Relaxed structures: OsRu3B8

One point defect at a time was put into OsRu3B8: Ru vacancy (site 2 of 2); B-on-Ru antisite (site 2 of 2); N interstitial. The perfect cell has 36 atoms. Its lattice was held, and the atoms relaxed.

A neutral Ru vacancy (site 2 of 2) in OsRu3B8 (Amm2), 36-atom cell, relaxed in LDA:
35
Lattice="4.6061 -2.835 -4.0115 -4.6061 2.835 -4.0115 4.6061 5.6699 0" pbc="T T T"
B 3.701 2.789 -6.553
B 3.69 5.696 -6.566
B 0.901 0.047 -6.545
B 0.89 2.803 -6.549
B 3.201 -1.393 -5.469
B -1.398 1.454 -5.485
B 1.403 4.235 -5.469
B 3.219 4.232 -5.473
B 5.994 4.276 -5.468
B 1.472 1.424 -5.406
B 3.131 1.409 -5.404
Ru 4.611 -0.025 -4.592
Os 4.624 2.827 -4.599
Os -0.002 2.864 -4.587
Ru 0.012 5.666 -4.61
Ru 4.585 5.674 -4.601
Ru -2.303 4.246 -3.454
Ru 2.283 -1.373 -3.409
Ru -2.314 1.434 -3.415
Ru 6.916 1.412 -3.418
Ru 2.326 4.195 -3.413
B 0.943 0.13 -2.577
B 3.666 0.124 -2.581
B 0.94 2.704 -2.577
B 3.668 2.701 -2.575
B 5.505 2.837 -2.552
B 0.919 5.639 -2.563
B 3.705 5.67 -2.557
B -0.891 2.869 -2.53
B 1.396 1.426 -1.487
B 3.213 1.414 -1.485
B 1.398 4.209 -1.478
B 3.226 4.226 -1.474
B 5.988 4.279 -1.472
Os -0.011 0.01 -0.595

A neutral B-on-Ru antisite (site 2 of 2) in OsRu3B8 (Amm2), 36-atom cell, relaxed in LDA:
36
Lattice="4.6061 -2.835 -4.0115 -4.6061 2.835 -4.0115 4.6061 5.6699 0" pbc="T T T"
B 0.903 0.054 -6.557
B 0.875 2.814 -6.567
B 3.697 2.794 -6.567
B 3.702 5.685 -6.594
B 3.206 -1.39 -5.488
B -1.414 1.43 -5.504
B 1.399 4.239 -5.491
B 3.211 4.237 -5.495
B 5.999 4.281 -5.491
B 1.471 1.427 -5.388
B 3.143 1.412 -5.39
Ru 4.643 -0.016 -4.631
Os -0.017 2.845 -4.615
Os 4.633 2.831 -4.631
Ru -0.005 5.665 -4.642
Ru 4.578 5.673 -4.628
Ru 6.915 1.411 -3.431
Ru -2.312 1.459 -3.425
Ru 6.886 4.24 -3.44
Ru -2.3 4.255 -3.402
Ru 2.324 4.292 -3.449
B 2.303 1.354 -2.822
B 3.66 0.048 -2.602
B 0.956 0.063 -2.59
B 0.976 2.768 -2.617
B 3.624 2.759 -2.615
B 5.468 2.816 -2.585
B -0.862 2.863 -2.55
B 0.904 5.662 -2.598
B 3.73 5.697 -2.584
B 1.413 4.239 -1.506
B 3.215 4.249 -1.501
B 5.992 4.253 -1.49
B 1.42 1.404 -1.443
B 3.192 1.411 -1.447
Os 4.597 5.67 -0.616

A neutral N interstitial in OsRu3B8 (Amm2), 36-atom cell, relaxed in LDA:
37
Lattice="4.6061 -2.835 -4.0115 -4.6061 2.835 -4.0115 4.6061 5.6699 0" pbc="T T T"
B 0.868 0.015 -6.551
B 0.991 2.833 -6.493
B 3.674 2.765 -6.535
B 3.692 5.731 -6.528
N 3.493 -0.057 -5.479
B 1.376 1.398 -5.463
B -1.454 1.453 -5.474
B 3.216 4.258 -5.45
B 3.001 -1.422 -5.386
B 3.083 1.338 -5.4
B 5.897 4.244 -5.44
B 1.422 4.278 -5.44
B 1.33 7.102 -5.432
Ru -0.047 0.042 -4.594
Os 4.558 2.798 -4.583
Os 0.035 2.852 -4.619
Ru -0.051 5.649 -4.596
Ru 5.041 0.002 -4.401
Ru 2.164 7.041 -3.452
Ru 2.258 1.441 -3.372
Ru 6.969 1.472 -3.381
Ru -2.292 4.225 -3.442
Ru 2.323 4.251 -3.404
Ru 6.774 4.224 -3.336
B -0.931 2.717 -2.851
B 3.731 -0.011 -2.603
B 0.841 0.024 -2.512
B 0.999 2.84 -2.521
B 3.681 2.822 -2.537
B 5.47 2.805 -2.516
B 0.861 5.64 -2.527
B 3.651 5.741 -2.525
B 3.209 1.381 -1.485
B 1.431 4.271 -1.455
B 1.42 1.39 -1.449
B 3.209 4.272 -1.445
Os 4.552 5.696 -0.571
